Relaxed structures: ZrGeSiN4

One point defect at a time was put into ZrGeSiN4: N vacancy (4-fold site); Li interstitial. The perfect cell has 28 atoms. Its lattice was held, and the atoms relaxed.

ZrGeSiN4 (I212121), relaxed in r2SCAN:
{"group": "I2_12_12_1", "cell": {"a": 6.027, "b": 7.076, "c": 7.343}, "sites": [["Ge", "4c", 0, 0.25, 0.1639], ["N", "8d", 0.0058, 0.4633, 0.0211], ["N", "8d", 0.2358, 0.2757, 0.701], ["Si", "4b", 0.25, 0.4052, 0.5], ["Zr", "4a", 0.104, 0, 0.75]]}

ZrGeSiN4 (I212121), relaxed in r2SCAN+D3(BJ)-ATM:
{"group": "I2_12_12_1", "cell": {"a": 5.994, "b": 7.074, "c": 7.321}, "sites": [["Ge", "4c", 0, 0.25, 0.1641], ["N", "8d", 0.0042, 0.4636, 0.022], ["N", "8d", 0.2347, 0.2767, 0.7013], ["Si", "4b", 0.25, 0.4056, 0.5], ["Zr", "4a", 0.1053, 0, 0.75]]}

A neutral N vacancy (4-fold site) in ZrGeSiN4 (I212121), 28-atom cell, spin-polarized, relaxed in r2SCAN:
27
Lattice="0 0 -6.0273 0 7.076 0 7.3432 0 0" pbc="T T T"
Si 5.421 1.09 -5.992
N 0.375 3.258 -5.961
N 3.281 3.569 -6.018
N 6.991 0.321 -5.9
Si 1.941 2.484 -5.924
Zr 0.005 5.312 -5.461
N 5.268 2.02 -4.502
Ge 4.335 3.625 -4.517
N 5.527 4.993 -4.498
Ge 2.997 7 -4.518
N 2.105 1.541 -4.428
N 1.703 5.688 -4.357
Zr 7.312 1.609 -3.944
Si 5.592 5.974 -3.089
N 0.394 3.478 -3.048
Si 1.688 4.623 -2.981
N 4.046 6.797 -2.953
N 3.284 3.853 -2.95
Zr 3.64 1.798 -2.319
Ge 0.637 0.227 -1.596
N 5.794 5.074 -1.575
Ge 6.704 3.421 -1.526
N 1.535 5.591 -1.507
N 5.515 2.031 -1.433
N 1.978 1.461 -1.254
Zr 3.67 5.336 -1.057
N 4.071 0.012 -0.004

A neutral N vacancy (4-fold site) in ZrGeSiN4 (I212121), 28-atom cell, spin-polarized, relaxed in PBEsol:
27
Lattice="0 0 -5.9752 0 7.0819 0 7.3238 0 0" pbc="T T T"
Si 5.479 1.106 -5.945
Si 1.869 2.458 -5.902
N 0.35 3.299 -5.907
N 6.995 0.261 -5.762
Zr 7.312 5.279 -5.265
N 5.337 5.035 -4.552
Ge 4.277 3.556 -4.48
Ge 3.019 7.061 -4.484
N 2.044 1.55 -4.391
N 5.305 2.014 -4.448
N 1.831 5.654 -4.376
Zr 7.292 1.626 -3.795
N 0.351 3.624 -3.127
Si 5.556 5.985 -3.103
Si 1.755 4.644 -2.962
N 3.299 3.802 -2.878
N 4.037 6.849 -2.901
Zr 3.645 1.782 -2.171
N 5.749 5.1 -1.57
Ge 0.587 0.111 -1.529
N 5.647 1.991 -1.487
Ge 6.71 3.498 -1.531
N 1.59 5.571 -1.471
N 1.817 1.486 -1.342
Zr 3.699 5.332 -0.969
N 4.024 0.16 -0.098
N 3.306 3.425 -0.082

A neutral N vacancy (4-fold site) in ZrGeSiN4 (I212121), 28-atom cell, spin-polarized, relaxed in r2SCAN+D3(BJ)-ATM:
27
Lattice="0 0 -5.9942 0 7.0743 0 7.3214 0 0" pbc="T T T"
Si 5.419 1.095 -5.965
N 6.976 0.313 -5.852
Si 1.922 2.475 -5.892
N 0.368 3.262 -5.926
Zr 0.004 5.301 -5.407
N 5.255 2.018 -4.477
Ge 4.313 3.611 -4.493
N 5.474 5.001 -4.492
Ge 2.996 7.01 -4.494
N 2.094 1.543 -4.394
N 1.728 5.68 -4.345
Zr 7.283 1.609 -3.898
N 0.384 3.507 -3.055
Si 5.575 5.975 -3.077
Si 1.696 4.627 -2.966
N 3.279 3.846 -2.923
N 4.035 6.803 -2.929
Zr 3.629 1.794 -2.283
Ge 0.624 0.202 -1.58
N 5.778 5.077 -1.562
Ge 6.691 3.435 -1.522
N 1.535 5.583 -1.49
N 5.534 2.02 -1.447
N 1.937 1.463 -1.26
Zr 3.668 5.332 -1.034
N 4.05 0.048 -0.028
N 3.28 3.533 -0.013

A neutral Li interstitial in ZrGeSiN4 (I212121), 28-atom cell, relaxed in r2SCAN:
29
Lattice="0 0 -6.0273 0 7.076 0 7.3432 0 0" pbc="T T T"
Si 1.836 2.387 -6.022
N 0.377 3.33 -5.941
N 6.925 0.212 -5.805
Zr 7.342 5.255 -5.103
Ge 3.196 7.065 -4.687
N 2.001 1.43 -4.555
N 5.311 2.057 -4.566
Ge 4.272 3.571 -4.526
N 5.359 5.053 -4.461
N 1.985 5.617 -4.45
Zr 7.294 1.8 -3.913
N 0.37 3.717 -3.102
Li 1.752 7.028 -3.078
Si 1.833 4.618 -3.019
Si 5.515 6.003 -3.012
N 4.043 6.94 -3.014
N 6.98 6.954 -3.014
N 3.297 3.719 -2.928
Zr 3.69 1.78 -2.132
N 5.663 5.058 -1.56
N 1.68 5.624 -1.594
N 1.669 1.437 -1.461
N 5.682 2.059 -1.477
Ge 6.734 3.564 -1.505
Ge 0.487 0 -1.334
Zr 3.663 5.257 -0.945
N 4.079 0.206 -0.229
N 3.284 3.34 -0.085
Si 5.5 1.158 -0.009

A neutral Li interstitial in ZrGeSiN4 (I212121), 28-atom cell, relaxed in r2SCAN+D3(BJ)-ATM:
29
Lattice="0 0 -5.9942 0 7.0743 0 7.3214 0 0" pbc="T T T"
Si 1.83 2.382 -5.991
N 0.374 3.323 -5.902
N 6.905 0.217 -5.764
Zr 7.32 5.254 -5.079
Ge 3.189 7.064 -4.664
N 2.001 1.43 -4.523
N 5.289 2.055 -4.531
Ge 4.257 3.571 -4.503
N 5.336 5.055 -4.447
N 1.985 5.616 -4.433
Zr 7.274 1.798 -3.879
N 0.367 3.722 -3.09
Li 1.759 7.026 -3.052
Si 1.827 4.621 -3.002
Si 5.497 5.998 -2.997
N 4.028 6.933 -2.994
N 6.959 6.945 -3.002
N 3.287 3.724 -2.909
Zr 3.68 1.782 -2.131
N 1.669 5.621 -1.576
N 1.656 1.437 -1.464
N 5.674 2.057 -1.479
Ge 6.716 3.564 -1.496
N 5.652 5.058 -1.543
Ge 0.48 7.073 -1.326
Zr 3.652 5.256 -0.933
N 4.067 0.212 -0.237
N 3.275 3.331 -0.093
Si 5.484 1.162 -0.009
